Relaxed structures: HfIrGe

One point defect at a time was put into HfIrGe: Hf-on-Ge antisite; Hf vacancy; Ir vacancy. The perfect cell has 36 atoms. Its lattice was held, and the atoms relaxed.

HfIrGe (P63mc), relaxed in PBEsol:
{"group": "P6_3mc", "cell": {"a": 4.247, "c": 6.47}, "sites": [["Ge", "2b", "1/3", "2/3", 0.2734], ["Hf", "2a", 0, 0, 0], ["Ir", "2b", "1/3", "2/3", 0.6837]]}

A neutral Hf-on-Ge antisite in HfIrGe (P63mc), 36-atom cell, relaxed in r2SCAN:
{"group": "P31m", "cell": {"a": 7.359, "c": 13.175}, "sites": [["Ge", "1a", 0, 0, 0.1141], ["Ge", "2b", "1/3", "2/3", 0.1122], ["Ge", "2b", "1/3", "2/3", 0.612], ["Ge", "3c", 0, 0.3284, 0.3611], ["Ge", "3c", 0, 0.336, 0.8653], ["Hf", "1a", 0, 0, 0.6084], ["Hf", "3c", 0, 0.6472, 0.4947], ["Hf", "3c", 0, 0.661, 0.7552], ["Hf", "3c", 0, 0.6611, 0.2488], ["Hf", "3c", 0, 0.6735, 0.0007], ["Ir", "1a", 0, 0, 0.4079], ["Ir", "1a", 0, 0, 0.8912], ["Ir", "2b", "1/3", "2/3", 0.4047], ["Ir", "2b", "1/3", "2/3", 0.9152], ["Ir", "3c", 0, 0.3298, 0.1599], ["Ir", "3c", 0, 0.3335, 0.6635]]}

A neutral Hf-on-Ge antisite in HfIrGe (P63mc), 36-atom cell, relaxed in PBEsol:
{"group": "P31m", "cell": {"a": 7.357, "c": 12.941}, "sites": [["Ge", "1a", 0, 0, 0.1139], ["Ge", "2b", "1/3", "2/3", 0.1141], ["Ge", "2b", "1/3", "2/3", 0.6132], ["Ge", "3c", 0, 0.329, 0.3625], ["Ge", "3c", 0, 0.3354, 0.8669], ["Hf", "1a", 0, 0, 0.607], ["Hf", "3c", 0, 0.6477, 0.4953], ["Hf", "3c", 0, 0.6608, 0.7548], ["Hf", "3c", 0, 0.662, 0.249], ["Hf", "3c", 0, 0.6723, 0.0008], ["Ir", "1a", 0, 0, 0.403], ["Ir", "1a", 0, 0, 0.8909], ["Ir", "2b", "1/3", "2/3", 0.4039], ["Ir", "2b", "1/3", "2/3", 0.9139], ["Ir", "3c", 0, 0.3302, 0.1588], ["Ir", "3c", 0, 0.3331, 0.6627]]}

A neutral Hf vacancy in HfIrGe (P63mc), 36-atom cell, relaxed in r2SCAN:
{"group": "P31m", "cell": {"a": 7.359, "c": 13.175}, "sites": [["Ge", "3c", 0, 0.317, 0.1038], ["Ge", "3c", 0, 0.3332, 0.6137], ["Ge", "3c", 0, 0.6691, 0.3604], ["Ge", "3c", 0, 0.6722, 0.8679], ["Hf", "1a", 0, 0, 0.2414], ["Hf", "1a", 0, 0, 0.5006], ["Hf", "1a", 0, 0, 0.7593], ["Hf", "2b", "1/3", "2/3", 0.0036], ["Hf", "2b", "1/3", "2/3", 0.2504], ["Hf", "2b", "1/3", "2/3", 0.501], ["Hf", "2b", "1/3", "2/3", 0.7536], ["Ir", "3c", 0, 0.334, 0.4093], ["Ir", "3c", 0, 0.3405, 0.9059], ["Ir", "3c", 0, 0.6584, 0.1556], ["Ir", "3c", 0, 0.6662, 0.6629]]}

A neutral Hf vacancy in HfIrGe (P63mc), 36-atom cell, relaxed in PBEsol:
{"group": "P31m", "cell": {"a": 7.357, "c": 12.941}, "sites": [["Ge", "3c", 0, 0.3168, 0.1046], ["Ge", "3c", 0, 0.3334, 0.6158], ["Ge", "3c", 0, 0.6687, 0.3622], ["Ge", "3c", 0, 0.6744, 0.8702], ["Hf", "1a", 0, 0, 0.2414], ["Hf", "1a", 0, 0, 0.5007], ["Hf", "1a", 0, 0, 0.7592], ["Hf", "2b", "1/3", "2/3", 0.0028], ["Hf", "2b", "1/3", "2/3", 0.25], ["Hf", "2b", "1/3", "2/3", 0.5004], ["Hf", "2b", "1/3", "2/3", 0.7529], ["Ir", "3c", 0, 0.3335, 0.4089], ["Ir", "3c", 0, 0.3423, 0.9035], ["Ir", "3c", 0, 0.658, 0.1548], ["Ir", "3c", 0, 0.6664, 0.6613]]}

A neutral Ir vacancy in HfIrGe (P63mc), 36-atom cell, relaxed in r2SCAN:
{"group": "P31m", "cell": {"a": 7.359, "c": 13.175}, "sites": [["Ge", "1a", 0, 0, 0.1155], ["Ge", "1a", 0, 0, 0.6152], ["Ge", "2b", "1/3", "2/3", 0.1075], ["Ge", "2b", "1/3", "2/3", 0.6121], ["Ge", "3c", 0, 0.3149, 0.8667], ["Ge", "3c", 0, 0.3288, 0.3603], ["Hf", "3c", 0, 0.655, 0.7521], ["Hf", "3c", 0, 0.6619, 0.2489], ["Hf", "3c", 0, 0.6626, 0.5003], ["Hf", "3c", 0, 0.677, 0.9975], ["Ir", "1a", 0, 0, 0.4172], ["Ir", "2b", "1/3", "2/3", 0.4037], ["Ir", "2b", "1/3", "2/3", 0.9066], ["Ir", "3c", 0, 0.3302, 0.6657], ["Ir", "3c", 0, 0.3317, 0.1557]]}

A neutral Ir vacancy in HfIrGe (P63mc), 36-atom cell, relaxed in PBEsol:
{"group": "P31m", "cell": {"a": 7.357, "c": 12.941}, "sites": [["Ge", "1a", 0, 0, 0.1167], ["Ge", "1a", 0, 0, 0.618], ["Ge", "2b", "1/3", "2/3", 0.1087], ["Ge", "2b", "1/3", "2/3", 0.613], ["Ge", "3c", 0, 0.312, 0.8687], ["Ge", "3c", 0, 0.3281, 0.3612], ["Hf", "3c", 0, 0.6535, 0.7524], ["Hf", "3c", 0, 0.6614, 0.5], ["Hf", "3c", 0, 0.6617, 0.2486], ["Hf", "3c", 0, 0.6762, 0.9978], ["Ir", "1a", 0, 0, 0.4188], ["Ir", "2b", "1/3", "2/3", 0.4018], ["Ir", "2b", "1/3", "2/3", 0.9035], ["Ir", "3c", 0, 0.3301, 0.6639], ["Ir", "3c", 0, 0.3318, 0.1546]]}
